Relaxed structures: CaSnO3

In CaSnO3, every Ca atom was replaced by Ba or Pb. Each began in the structure of CaSnO3, and the atoms and the lattice relaxed within its symmetry.

CaSnO3 (R-3), relaxed in r2SCAN (VASP):
{"group": "R-3", "cell": {"a": 5.515, "c": 15.338}, "sites": [["Ca", "6c", 0, 0, 0.1377], ["O", "18f", 0.0196, 0.6307, 0.924], ["Sn", "6c", 0, 0, 0.3456]]}

CaSnO3 (R-3), relaxed in AM05 (SIESTA):
{"group": "R-3", "cell": {"a": 5.564, "c": 15.308}, "sites": [["Ca", "6c", 0, 0, 0.1368], ["O", "18f", 0.0226, 0.3895, 0.9226], ["Sn", "6c", 0, 0, 0.347]]}

BaSnO3 (R-3), relaxed in r2SCAN (VASP):
{"group": "R-3", "cell": {"a": 5.699, "c": 17.3}, "sites": [["Ba", "6c", 0, 0, 0.1286], ["O", "18f", 0.0096, 0.416, 0.9305], ["Sn", "6c", 0, 0, 0.339]]}

BaSnO3 (R-3), relaxed in PBEsol (VASP):
{"group": "R-3", "cell": {"a": 5.693, "c": 17.118}, "sites": [["Ba", "6c", 0, 0, 0.1288], ["O", "18f", 0.0105, 0.5946, 0.9293], ["Sn", "6c", 0, 0, 0.3394]]}

BaSnO3 (R-3), relaxed in AM05 (SIESTA):
{"group": "R-3", "cell": {"a": 5.756, "c": 17.225}, "sites": [["Ba", "6c", 0, 0, 0.1279], ["O", "18f", 0.0117, 0.5926, 0.9285], ["Sn", "6c", 0, 0, 0.3397]]}

PbSnO3 (R-3), relaxed in HSE06 (VASP) (doubtful: it relaxed to a cell whose proportions differ from the given one's by over 8%):
{"group": "R-3", "cell": {"a": 5.417, "c": 22.026}, "sites": [["O", "18f", 0.0003, 0.6401, 0.9493], ["Pb", "6c", 0, 0, 0.1017], ["Sn", "6c", 0, 0, 0.3335]]}

PbSnO3 (R-3), held on the lattice of CaSnO3, relaxed in r2SCAN (VASP):
{"group": "R-3", "cell": {"a": 5.516, "c": 15.338}, "sites": [["O", "18f", 0.0159, 0.5908, 0.9214], ["Pb", "6c", 0, 0, 0.126], ["Sn", "6c", 0, 0, 0.3431]]}

PbSnO3 (R-3), held on the lattice of CaSnO3, relaxed in PBEsol (VASP):
{"group": "R-3", "cell": {"a": 5.512, "c": 15.252}, "sites": [["O", "18f", 0.0167, 0.4264, 0.9204], ["Pb", "6c", 0, 0, 0.1251], ["Sn", "6c", 0, 0, 0.3434]]}

PbSnO3 (R-3), held on the lattice of CaSnO3, relaxed in HSE06 (VASP):
{"group": "R-3", "cell": {"a": 5.501, "c": 15.361}, "sites": [["O", "18f", 0.0154, 0.4201, 0.9227], ["Pb", "6c", 0, 0, 0.1273], ["Sn", "6c", 0, 0, 0.343]]}

PbSnO3 (R-3), held on the lattice of CaSnO3, relaxed in AM05 (SIESTA):
{"group": "R-3", "cell": {"a": 5.564, "c": 15.306}, "sites": [["O", "18f", 0.0183, 0.5903, 0.9197], ["Pb", "6c", 0, 0, 0.1244], ["Sn", "6c", 0, 0, 0.344]]}
